Computed properties of Cu4ZnHgSi2Se8 (C2)

This crystal was modelled from Cu2HgSiSe4 (I-4; itself made from CuGaS2 by substitution) by replacing 50% of the Hg by Zn in an ordered pattern.

How was it computed?
PBE: plane-wave DFT (VASP), gave the structure
HSEsol: hybrid DFT (VASP), at the PBE geometry
PET-OMAD-S: machine-learned potential, relaxed for itself

Computing times, on virtual CPUs of a shared server
Method | k-points | One run
PBE (VASP) | 4×4×4 | 3.6 min on 4 CPUs
HSEsol (VASP) | 2×2×2 | 2.8 min on 16 CPUs
PET-OMAD-S | n/a | under 1 s on 1 CPU
One run is the wall time to compute the 16-atom cell from scratch, at fixed geometry with those k-points, plus any analysis of its bands, orbitals and charges, which differs between methods.

Spin-orbit coupling is left out of the properties listed below, though the crystal holds Hg.

What does the calculation predict?
Property | PBE | HSEsol | PET-OMAD-S
Band gap (eV) | 0.25 | 1.30 | n/a
Formation energy (eV/atom) | −0.332 | n/a | −0.323
Volume per atom (Å³) | 22.66 | n/a | 21.43
Bulk modulus (GPa) | n/a | n/a | 68

The PBE gap is so narrow that the bands may be crossed or inverted.

What is known of its stability?
At 0 K, PET-OMAD-S finds no imaginary vibration in a supercell of 64 atoms. Its PBE energy of mixing from Cu2HgSiSe4 and Cu2ZnSiSe4 in the I-4 structure is +4 meV/atom.

Where are the atoms?
data_Cu4ZnHgSi2Se8
_symmetry_space_group_name_H-M 'C2'
_symmetry_Int_Tables_number 5
_cell_length_a 8.019
_cell_length_b 11.272
_cell_length_c 8.023
_cell_angle_alpha 90
_cell_angle_beta 90.02
_cell_angle_gamma 90
loop_
_atom_site_label
_atom_site_fract_x
_atom_site_fract_y
_atom_site_fract_z
Si1 0.2526 0.25 0.7462
Cu1 0 0.0029 0.5
Cu2 0 0.4974 0
Cu3 0.2446 0.2499 0.2553
Se1 0.2445 0.1269 0.5098
Se2 0.2303 0.639 0.0089
Se3 0.0065 0.8638 0.2715
Se4 0.0119 0.3704 0.7539
Zn1 0 0.4993 0.5
Hg1 0 0.0002 0